Relaxed structures: PdSe2

In PdSe2, one Pd atom in 8 was replaced by Ru or Ir. All runs used one cell of 24 atoms, in which the atoms and the lattice relaxed.

Ru substituting for Pd in PdSe2 (Pbca), 1 in 8, relaxed in PBEsol:
24
Lattice="-6.1329 6.1333 -0.021 -6.1098 -6.1104 -0.0003 6.1343 -0.0246 6.1343" pbc="T T T"
Pd -3.055 -3.055 0
Pd -6.121 0.011 -0.011
Ru 0 0 0
Pd -3.066 3.067 -0.01
Se -6.846 -2.334 0.727
Se -8.466 0.749 0.716
Se -2.281 0.68 0.66
Se -6.792 3.852 0.658
Se -5.383 0.736 2.336
Se 0.68 0.659 2.281
Se -3.773 3.773 2.339
Se -3.753 -2.357 2.358
Pd 0.012 -3.068 3.067
Pd -3.054 -0.001 3.057
Pd 3.067 -0.012 3.067
Pd 0.001 3.054 3.057
Se -2.335 -3.775 3.775
Se -6.788 -0.66 3.832
Se -0.725 -0.738 3.777
Se -2.356 2.356 3.756
Se 2.358 -0.75 5.398
Se 0.738 2.332 5.386
Se 0.684 -3.854 5.455
Se -3.827 -0.681 5.453

Ru substituting for Pd in PdSe2 (Pbca), 1 in 8, relaxed in r2SCAN:
24
Lattice="-6.2091 6.2172 -0.0155 -6.1892 -6.1974 -0.0015 6.21 -0.0198 6.2065" pbc="T T T"
Pd -3.095 -3.099 -0.001
Pd -6.199 0.01 -0.008
Ru 0 0 0
Pd -3.105 3.109 -0.008
Se -2.325 0.658 0.644
Se -6.85 3.89 0.643
Se -6.917 -2.399 0.715
Se -8.602 0.735 0.709
Se 0.661 0.641 2.325
Se -3.783 -2.411 2.406
Se -5.475 0.728 2.394
Se -3.789 3.795 2.401
Pd 0.01 -3.109 3.103
Pd -3.094 0 3.095
Pd 3.105 -0.01 3.103
Pd 0 3.099 3.096
Se -2.399 -3.795 3.789
Se -0.713 -0.728 3.796
Se -2.406 2.411 3.783
Se -6.85 -0.641 3.865
Se 0.662 -3.89 5.546
Se -3.863 -0.658 5.545
Se 2.414 -0.735 5.481
Se 0.729 2.399 5.475

Ir substituting for Pd in PdSe2 (Pbca), 1 in 8, relaxed in PBEsol:
24
Lattice="-6.1456 6.1455 -0.022 -6.1202 -6.1203 0.0003 6.1472 -0.0275 6.1438" pbc="T T T"
Pd -3.06 -3.06 0
Pd -6.133 0.013 -0.011
Ir 0 0 0
Pd -3.073 3.073 -0.011
Se -6.86 -2.336 0.729
Se -2.298 0.689 0.675
Se -8.482 0.752 0.718
Se -6.82 3.847 0.667
Se -5.392 0.739 2.338
Se 0.69 0.674 2.298
Se -3.773 3.773 2.349
Se -3.763 -2.358 2.357
Pd 0.014 -3.074 3.072
Pd -3.059 -0.001 3.061
Pd 3.074 -0.014 3.072
Pd 0.001 3.059 3.061
Se -2.345 -3.775 3.774
Se -6.809 -0.676 3.824
Se -0.726 -0.742 3.784
Se -2.356 2.355 3.765
Se 2.363 -0.755 5.404
Se -3.821 -0.692 5.447
Se 0.742 2.334 5.393
Se 0.701 -3.85 5.455

Ir substituting for Pd in PdSe2 (Pbca), 1 in 8, relaxed in r2SCAN:
24
Lattice="-6.2329 6.2225 -0.0228 -6.2105 -6.2004 0.0012 6.2359 -0.0269 6.2246" pbc="T T T"
Pd -3.105 -3.1 0.001
Pd -6.222 0.011 -0.011
Ir 0 0 0
Pd -3.116 3.111 -0.011
Se -2.342 0.655 0.642
Se -6.874 3.881 0.633
Se -6.947 -2.401 0.716
Se -8.64 0.738 0.714
Se 0.656 0.642 2.341
Se -3.793 -2.414 2.412
Se -5.493 0.732 2.402
Se -3.794 3.787 2.412
Pd 0.013 -3.114 3.113
Pd -3.104 -0.002 3.101
Pd 3.118 -0.013 3.112
Pd 0.002 3.098 3.101
Se -2.414 -3.792 3.791
Se -0.714 -0.737 3.801
Se -2.414 2.409 3.791
Se -6.863 -0.647 3.862
Se 2.433 -0.742 5.489
Se 0.74 2.396 5.487
Se 0.666 -3.886 5.57
Se -3.865 -0.66 5.561
